Relaxed structures: Ga4N3As

A uniaxial stress strained Ga4N3As along [1-100]. Positive strain is tensile. Indices refer to the conventional cell of the ordered crystal (P3m1). The atoms and the rest of the lattice relaxed, so that the only stress is the imposed one.

Ga4N3As (P3m1), relaxed in r2SCAN+SOC:
{"group": "P3m1", "cell": {"a": 3.362, "c": 11.259}, "sites": [["As", "1b", "1/3", "2/3", 0.1813], ["Ga", "1b", "1/3", "2/3", 0.5138], ["Ga", "1b", "1/3", "2/3", 0.9628], ["Ga", "1c", "2/3", "1/3", 0.2901], ["Ga", "1c", "2/3", "1/3", 0.7385], ["N", "1b", "1/3", "2/3", 0.6878], ["N", "1c", "2/3", "1/3", 0.4627], ["N", "1c", "2/3", "1/3", 0.9131]]}

Ga4N3As (P3m1), relaxed in HSE06:
{"group": "P3m1", "cell": {"a": 3.358, "c": 11.283}, "sites": [["As", "1b", "1/3", "2/3", 0.1809], ["Ga", "1b", "1/3", "2/3", 0.5142], ["Ga", "1b", "1/3", "2/3", 0.9618], ["Ga", "1c", "2/3", "1/3", 0.2911], ["Ga", "1c", "2/3", "1/3", 0.7382], ["N", "1b", "1/3", "2/3", 0.6878], ["N", "1c", "2/3", "1/3", 0.4633], ["N", "1c", "2/3", "1/3", 0.9126]]}

Ga4N3As (P3m1), -3% uniaxial strain along [1-100], relaxed in r2SCAN:
{"group": "Cm", "cell": {"a": 5.65, "b": 3.392, "c": 11.347, "beta": 90.17}, "sites": [["As", "2a", 0.3258, 0, 0.1803], ["Ga", "2a", 0.1677, 0.5, 0.7387], ["Ga", "2a", 0.169, 0.5, 0.2916], ["Ga", "2a", 0.3318, 0, 0.5147], ["Ga", "2a", 0.3352, 0, 0.9624], ["N", "2a", 0.1686, 0.5, 0.4626], ["N", "2a", 0.1717, 0.5, 0.9124], ["N", "2a", 0.3302, 0, 0.6873]]}

Ga4N3As (P3m1), -3% uniaxial strain along [1-100], relaxed in PBEsol:
{"group": "Cm", "cell": {"a": 5.615, "b": 3.372, "c": 11.442, "beta": 90.29}, "sites": [["As", "2a", 0.323, 0, 0.1784], ["Ga", "2a", 0.1671, 0.5, 0.2942], ["Ga", "2a", 0.1687, 0.5, 0.7386], ["Ga", "2a", 0.3315, 0, 0.5158], ["Ga", "2a", 0.337, 0, 0.9609], ["N", "2a", 0.1685, 0.5, 0.4636], ["N", "2a", 0.1737, 0.5, 0.9113], ["N", "2a", 0.3306, 0, 0.6872]]}

Ga4N3As (P3m1), -3% uniaxial strain along [1-100], relaxed in r2SCAN+SOC:
{"group": "Cm", "cell": {"a": 5.648, "b": 3.392, "c": 11.346, "beta": 90.17}, "sites": [["As", "2a", 0.3259, 0, 0.1803], ["Ga", "2a", 0.1676, 0.5, 0.7387], ["Ga", "2a", 0.1691, 0.5, 0.2916], ["Ga", "2a", 0.3317, 0, 0.5147], ["Ga", "2a", 0.3352, 0, 0.9625], ["N", "2a", 0.1685, 0.5, 0.4626], ["N", "2a", 0.1718, 0.5, 0.9124], ["N", "2a", 0.3302, 0, 0.6873]]}

Ga4N3As (P3m1), -3% uniaxial strain along [1-100], relaxed in HSE06:
{"group": "Cm", "cell": {"a": 5.643, "b": 3.39, "c": 11.331, "beta": 90.27}, "sites": [["As", "2a", 0.325, 0, 0.1802], ["Ga", "2a", 0.1674, 0.5, 0.2915], ["Ga", "2a", 0.1681, 0.5, 0.7387], ["Ga", "2a", 0.3315, 0, 0.5145], ["Ga", "2a", 0.3365, 0, 0.9627], ["N", "2a", 0.1681, 0.5, 0.4628], ["N", "2a", 0.1729, 0.5, 0.9123], ["N", "2a", 0.3304, 0, 0.6873]]}

Ga4N3As (P3m1), -1.5% uniaxial strain along [1-100], relaxed in r2SCAN:
{"group": "Cm", "cell": {"a": 5.737, "b": 3.379, "c": 11.297, "beta": 90.07}, "sites": [["As", "2a", 0.3298, 0, 0.1809], ["Ga", "2a", 0.167, 0.5, 0.7386], ["Ga", "2a", 0.1681, 0.5, 0.2907], ["Ga", "2a", 0.3327, 0, 0.5142], ["Ga", "2a", 0.3341, 0, 0.9627], ["N", "2a", 0.1676, 0.5, 0.4626], ["N", "2a", 0.1689, 0.5, 0.9128], ["N", "2a", 0.3318, 0, 0.6875]]}

Ga4N3As (P3m1), -1.5% uniaxial strain along [1-100], relaxed in PBEsol:
{"group": "Cm", "cell": {"a": 5.702, "b": 3.359, "c": 11.407, "beta": 90.08}, "sites": [["As", "2a", 0.3287, 0, 0.1789], ["Ga", "2a", 0.1673, 0.5, 0.7384], ["Ga", "2a", 0.1679, 0.5, 0.2939], ["Ga", "2a", 0.3326, 0, 0.5155], ["Ga", "2a", 0.3344, 0, 0.9605], ["N", "2a", 0.1678, 0.5, 0.4638], ["N", "2a", 0.1694, 0.5, 0.9116], ["N", "2a", 0.3319, 0, 0.6874]]}

Ga4N3As (P3m1), -1.5% uniaxial strain along [1-100], relaxed in r2SCAN+SOC:
{"group": "Cm", "cell": {"a": 5.736, "b": 3.378, "c": 11.299, "beta": 90.07}, "sites": [["As", "2a", 0.3298, 0, 0.1808], ["Ga", "2a", 0.167, 0.5, 0.7386], ["Ga", "2a", 0.168, 0.5, 0.2907], ["Ga", "2a", 0.3326, 0, 0.5142], ["Ga", "2a", 0.3342, 0, 0.9627], ["N", "2a", 0.1676, 0.5, 0.4626], ["N", "2a", 0.169, 0.5, 0.9128], ["N", "2a", 0.3318, 0, 0.6875]]}

Ga4N3As (P3m1), -1.5% uniaxial strain along [1-100], relaxed in HSE06:
{"group": "Cm", "cell": {"a": 5.73, "b": 3.373, "c": 11.308, "beta": 90.12}, "sites": [["As", "2a", 0.3297, 0, 0.1805], ["Ga", "2a", 0.1671, 0.5, 0.2913], ["Ga", "2a", 0.1672, 0.5, 0.7385], ["Ga", "2a", 0.3325, 0, 0.5144], ["Ga", "2a", 0.3347, 0, 0.9622], ["N", "2a", 0.1673, 0.5, 0.463], ["N", "2a", 0.1695, 0.5, 0.9125], ["N", "2a", 0.3319, 0, 0.6876]]}

Ga4N3As (P3m1), +1.5% uniaxial strain along [1-100], relaxed in r2SCAN:
{"group": "Cm", "cell": {"a": 5.912, "b": 3.344, "c": 11.23, "beta": 90.06}, "sites": [["As", "2a", 0.1632, 0.5, 0.1816], ["Ga", "2a", 0.1662, 0.5, 0.5136], ["Ga", "2a", 0.1675, 0.5, 0.9626], ["Ga", "2a", 0.3335, 0, 0.7383], ["Ga", "2a", 0.3347, 0, 0.2897], ["N", "2a", 0.1652, 0.5, 0.688], ["N", "2a", 0.3342, 0, 0.4628], ["N", "2a", 0.3354, 0, 0.9133]]}

Ga4N3As (P3m1), +1.5% uniaxial strain along [1-100], relaxed in PBEsol:
{"group": "Cm", "cell": {"a": 5.875, "b": 3.327, "c": 11.315, "beta": 90.06}, "sites": [["As", "2a", 0.1631, 0.5, 0.1801], ["Ga", "2a", 0.1661, 0.5, 0.5145], ["Ga", "2a", 0.1674, 0.5, 0.9607], ["Ga", "2a", 0.3336, 0, 0.7381], ["Ga", "2a", 0.3348, 0, 0.2924], ["N", "2a", 0.1653, 0.5, 0.6879], ["N", "2a", 0.3342, 0, 0.4637], ["N", "2a", 0.3355, 0, 0.9125]]}

Ga4N3As (P3m1), +1.5% uniaxial strain along [1-100], relaxed in r2SCAN+SOC:
{"group": "Cm", "cell": {"a": 5.91, "b": 3.344, "c": 11.232, "beta": 90.06}, "sites": [["As", "2a", 0.1633, 0.5, 0.1816], ["Ga", "2a", 0.1662, 0.5, 0.5137], ["Ga", "2a", 0.1675, 0.5, 0.9626], ["Ga", "2a", 0.3335, 0, 0.7383], ["Ga", "2a", 0.3346, 0, 0.2898], ["N", "2a", 0.1653, 0.5, 0.688], ["N", "2a", 0.3342, 0, 0.4628], ["N", "2a", 0.3354, 0, 0.9133]]}

Ga4N3As (P3m1), +1.5% uniaxial strain along [1-100], relaxed in HSE06:
{"group": "Cm", "cell": {"a": 5.904, "b": 3.346, "c": 11.245, "beta": 90.07}, "sites": [["As", "2a", 0.1634, 0.5, 0.1813], ["Ga", "2a", 0.1662, 0.5, 0.5139], ["Ga", "2a", 0.1677, 0.5, 0.9617], ["Ga", "2a", 0.3336, 0, 0.738], ["Ga", "2a", 0.334, 0, 0.2906], ["N", "2a", 0.1655, 0.5, 0.688], ["N", "2a", 0.3341, 0, 0.4634], ["N", "2a", 0.3355, 0, 0.9128]]}

Ga4N3As (P3m1), +3% uniaxial strain along [1-100], relaxed in r2SCAN:
{"group": "Cm", "cell": {"a": 5.999, "b": 3.329, "c": 11.204, "beta": 90.1}, "sites": [["As", "2a", 0.1603, 0.5, 0.182], ["Ga", "2a", 0.166, 0.5, 0.5135], ["Ga", "2a", 0.1685, 0.5, 0.9623], ["Ga", "2a", 0.3335, 0, 0.7381], ["Ga", "2a", 0.3356, 0, 0.2895], ["N", "2a", 0.1641, 0.5, 0.6882], ["N", "2a", 0.3349, 0, 0.463], ["N", "2a", 0.3371, 0, 0.9134]]}

Ga4N3As (P3m1), +3% uniaxial strain along [1-100], relaxed in PBEsol:
{"group": "Cm", "cell": {"a": 5.962, "b": 3.313, "c": 11.272, "beta": 90.11}, "sites": [["As", "2a", 0.16, 0.5, 0.1806], ["Ga", "2a", 0.1656, 0.5, 0.5142], ["Ga", "2a", 0.1683, 0.5, 0.9608], ["Ga", "2a", 0.3338, 0, 0.738], ["Ga", "2a", 0.3358, 0, 0.2917], ["N", "2a", 0.1641, 0.5, 0.6881], ["N", "2a", 0.335, 0, 0.4638], ["N", "2a", 0.3373, 0, 0.9129]]}

Ga4N3As (P3m1), +3% uniaxial strain along [1-100], relaxed in r2SCAN+SOC:
{"group": "Cm", "cell": {"a": 5.998, "b": 3.328, "c": 11.206, "beta": 90.1}, "sites": [["As", "2a", 0.1603, 0.5, 0.182], ["Ga", "2a", 0.1659, 0.5, 0.5136], ["Ga", "2a", 0.1685, 0.5, 0.9623], ["Ga", "2a", 0.3335, 0, 0.7381], ["Ga", "2a", 0.3356, 0, 0.2895], ["N", "2a", 0.1641, 0.5, 0.6882], ["N", "2a", 0.3349, 0, 0.463], ["N", "2a", 0.3371, 0, 0.9134]]}

Ga4N3As (P3m1), +3% uniaxial strain along [1-100], relaxed in HSE06:
{"group": "Cm", "cell": {"a": 5.992, "b": 3.334, "c": 11.208, "beta": 90.12}, "sites": [["As", "2a", 0.1605, 0.5, 0.1818], ["Ga", "2a", 0.166, 0.5, 0.5137], ["Ga", "2a", 0.1687, 0.5, 0.9616], ["Ga", "2a", 0.3337, 0, 0.7379], ["Ga", "2a", 0.3347, 0, 0.2902], ["N", "2a", 0.1645, 0.5, 0.6883], ["N", "2a", 0.3347, 0, 0.4636], ["N", "2a", 0.3372, 0, 0.9131]]}

Ga4N3As (P3m1), +3% uniaxial strain along [1-100], other dimensions held, relaxed in r2SCAN:
{"group": "Cm", "cell": {"a": 5.999, "b": 3.363, "c": 11.256, "beta": 90.0}, "sites": [["As", "2a", 0.1622, 0.5, 0.8175], ["Ga", "2a", 0.1664, 0.5, 0.4864], ["Ga", "2a", 0.1678, 0.5, 0.0377], ["Ga", "2a", 0.3332, 0, 0.2619], ["Ga", "2a", 0.3353, 0, 0.7106], ["N", "2a", 0.1648, 0.5, 0.312], ["N", "2a", 0.3346, 0, 0.5372], ["N", "2a", 0.3357, 0, 0.0868]]}

Ga4N3As (P3m1), +3% uniaxial strain along [1-100], other dimensions held, relaxed in PBEsol:
{"group": "Cm", "cell": {"a": 5.962, "b": 3.342, "c": 11.363, "beta": 90.0}, "sites": [["As", "2a", 0.162, 0.5, 0.8188], ["Ga", "2a", 0.1661, 0.5, 0.4855], ["Ga", "2a", 0.1674, 0.5, 0.0395], ["Ga", "2a", 0.3334, 0, 0.262], ["Ga", "2a", 0.3357, 0, 0.7078], ["N", "2a", 0.1647, 0.5, 0.3122], ["N", "2a", 0.3348, 0, 0.5364], ["N", "2a", 0.3358, 0, 0.0876]]}

Ga4N3As (P3m1), +3% uniaxial strain along [1-100], other dimensions held, relaxed in r2SCAN+SOC:
{"group": "Cm", "cell": {"a": 5.998, "b": 3.362, "c": 11.259, "beta": 90.0}, "sites": [["As", "2a", 0.1622, 0.5, 0.8175], ["Ga", "2a", 0.1664, 0.5, 0.4864], ["Ga", "2a", 0.1677, 0.5, 0.0377], ["Ga", "2a", 0.3332, 0, 0.2619], ["Ga", "2a", 0.3353, 0, 0.7105], ["N", "2a", 0.1648, 0.5, 0.312], ["N", "2a", 0.3346, 0, 0.5372], ["N", "2a", 0.3357, 0, 0.0868]]}

Ga4N3As (P3m1), +3% uniaxial strain along [1-100], other dimensions held, relaxed in HSE06:
{"group": "Cm", "cell": {"a": 5.992, "b": 3.359, "c": 11.283, "beta": 90.0}, "sites": [["As", "2a", 0.1623, 0.5, 0.8178], ["Ga", "2a", 0.1664, 0.5, 0.4861], ["Ga", "2a", 0.1679, 0.5, 0.0384], ["Ga", "2a", 0.3334, 0, 0.262], ["Ga", "2a", 0.3347, 0, 0.7097], ["N", "2a", 0.1649, 0.5, 0.3121], ["N", "2a", 0.3346, 0, 0.5367], ["N", "2a", 0.3359, 0, 0.0873]]}
